Crystal record: Cs2LiRhF6 (P-3m1)

The starting structure is a calculated one, made by putting other elements into a structure from the Materials Project or the Crystallography Open Database and relaxing it with the learned potential PET-OMat.

How was it computed?
HSE06: hybrid DFT (our DFT code), gave the structure
r2SCAN: meta-GGA DFT (our DFT code), relaxed for itself
PET-MAD-S 1.6: machine-learned potential, relaxed for itself
r2SCAN+rVV10: meta-GGA DFT (our DFT code), relaxed for itself

Computing times, on virtual CPUs of a shared AMD EPYC server
Method | k-points | One run
HSE06 (our DFT code) | 5×5×5 | 59 s on 2 CPUs
HSE06 (VASP) | 3×3×3 | not given
r2SCAN (our DFT code) | 5×5×5 | 30 s on 1 CPU
r2SCAN+rVV10 (our DFT code) | 5×5×5 | 18 s on 1 CPU
mBEEF (VASP) | 5×5×5 | not given
HSE03 (VASP) | 3×3×3 | not given
PET-MAD-S 1.6 | n/a | under 1 s on 1 CPU
One run is the wall time to compute the 10-atom cell from scratch, at fixed geometry with those k-points, plus any analysis of its bands, orbitals and charges, which differs between methods. Semilocal runs correct the energies, forces and stresses of HSE06 (VASP) for a coarse k-mesh, and a single run's time leaves them out.

Where are the atoms?
data_Cs2LiRhF6
_symmetry_space_group_name_H-M 'P-3m1'
_symmetry_Int_Tables_number 164
_cell_length_a 6.313
_cell_length_b 6.313
_cell_length_c 5.181
_cell_angle_alpha 90
_cell_angle_beta 90
_cell_angle_gamma 120
loop_
_atom_site_label
_atom_site_fract_x
_atom_site_fract_y
_atom_site_fract_z
Li1 0 0 0
F1 0.1406 0.2811 0.2605
Rh1 0 0 0.5
Cs1 0.6667 0.3333 0.2378

What does the calculation predict?
Property | HSE06 | r2SCAN | PET-MAD-S 1.6 | r2SCAN+rVV10
Band gap (eV) | 4.82 | 2.87 | n/a | 2.88
Formation energy (eV/atom) | −2.578 | −2.660 | −2.682 | −2.697
Volume per atom (Å³) | 17.88 | 17.20 | 17.18 | 16.60
Bulk modulus (GPa) | n/a | n/a | 27 | n/a
Shear modulus (GPa) | n/a | n/a | 12 | n/a
Debye temperature from elasticity (K) | n/a | n/a | 207 | n/a

In HSE06 the gap is direct.

What is known of its stability?
At 0 K, PBEsol in our DFT code finds no imaginary vibration at the zone centre.